Relaxed structures: Cd2LaNi

A uniaxial stress strained Cd2LaNi along [010]. Positive strain is tensile. The atoms and the rest of the lattice relaxed, so that the only stress is the imposed one.

Cd2LaNi (Cmcm), relaxed in r2SCAN (VASP):
{"group": "Cmcm", "cell": {"a": 4.311, "b": 9.806, "c": 8.184}, "sites": [["Cd", "8f", 0, 0.3483, 0.5498], ["La", "4c", 0, 0.0554, 0.75], ["Ni", "4c", 0, 0.2148, 0.25]]}

Cd2LaNi (Cmcm), relaxed in PBEsol (VASP):
{"group": "Cmcm", "cell": {"a": 4.23, "b": 9.733, "c": 8.116}, "sites": [["Cd", "8f", 0, 0.35, 0.5502], ["La", "4c", 0, 0.0579, 0.75], ["Ni", "4c", 0, 0.2171, 0.25]]}

Cd2LaNi (Cmcm), -0.75% uniaxial strain along [010], relaxed in r2SCAN (VASP):
{"group": "Cmcm", "cell": {"a": 4.326, "b": 9.732, "c": 8.194}, "sites": [["Cd", "8f", 0, 0.3484, 0.5494], ["La", "4c", 0, 0.0551, 0.75], ["Ni", "4c", 0, 0.2147, 0.25]]}

Cd2LaNi (Cmcm), -0.75% uniaxial strain along [010], relaxed in PBEsol (VASP):
{"group": "Cmcm", "cell": {"a": 4.246, "b": 9.661, "c": 8.121}, "sites": [["Cd", "8f", 0, 0.3499, 0.5499], ["La", "4c", 0, 0.0573, 0.75], ["Ni", "4c", 0, 0.2169, 0.25]]}

Cd2LaNi (Cmcm), +0.75% uniaxial strain along [010], relaxed in r2SCAN (VASP):
{"group": "Cmcm", "cell": {"a": 4.293, "b": 9.879, "c": 8.184}, "sites": [["Cd", "8f", 0, 0.3483, 0.5502], ["La", "4c", 0, 0.0561, 0.75], ["Ni", "4c", 0, 0.2151, 0.25]]}

Cd2LaNi (Cmcm), +0.75% uniaxial strain along [010], relaxed in PBEsol (VASP):
{"group": "Cmcm", "cell": {"a": 4.213, "b": 9.807, "c": 8.113}, "sites": [["Cd", "8f", 0, 0.35, 0.5505], ["La", "4c", 0, 0.0586, 0.75], ["Ni", "4c", 0, 0.2175, 0.25]]}

Cd2LaNi (Cmcm), +1.5% uniaxial strain along [010], relaxed in r2SCAN (VASP):
{"group": "Cmcm", "cell": {"a": 4.276, "b": 9.953, "c": 8.181}, "sites": [["Cd", "8f", 0, 0.3483, 0.5506], ["La", "4c", 0, 0.0568, 0.75], ["Ni", "4c", 0, 0.2156, 0.25]]}

Cd2LaNi (Cmcm), +1.5% uniaxial strain along [010], relaxed in PBEsol (VASP):
{"group": "Cmcm", "cell": {"a": 4.196, "b": 9.88, "c": 8.111}, "sites": [["Cd", "8f", 0, 0.35, 0.5509], ["La", "4c", 0, 0.0592, 0.75], ["Ni", "4c", 0, 0.2181, 0.25]]}

Cd2LaNi (Cmcm), +1.5% uniaxial strain along [010], other dimensions held, relaxed in r2SCAN (VASP):
{"group": "Cmcm", "cell": {"a": 4.311, "b": 9.953, "c": 8.186}, "sites": [["Cd", "8f", 0, 0.3479, 0.5506], ["La", "4c", 0, 0.056, 0.75], ["Ni", "4c", 0, 0.2149, 0.25]]}

Cd2LaNi (Cmcm), +1.5% uniaxial strain along [010], other dimensions held, relaxed in PBEsol (VASP):
{"group": "Cmcm", "cell": {"a": 4.23, "b": 9.88, "c": 8.116}, "sites": [["Cd", "8f", 0, 0.3497, 0.5509], ["La", "4c", 0, 0.0586, 0.75], ["Ni", "4c", 0, 0.2175, 0.25]]}
